Relaxed structures: Zr3TiN4

In Zr3TiN4, every Zr atom was replaced by Cr or Hf. Each began in the structure of Zr3TiN4, and the atoms and the lattice relaxed within its symmetry.

TiCr3N4 (Pm-3m), spin-polarized, not the ground state, unstable to distortion according to a learned potential, relaxed in PBEsol (VASP):
{"group": "Pm-3m", "cell": {"a": 4.12}, "sites": [["Cr", "3d", 0, 0, 0.5], ["N", "1a", 0, 0, 0], ["N", "3c", 0, 0.5, 0.5], ["Ti", "1b", 0.5, 0.5, 0.5]]}
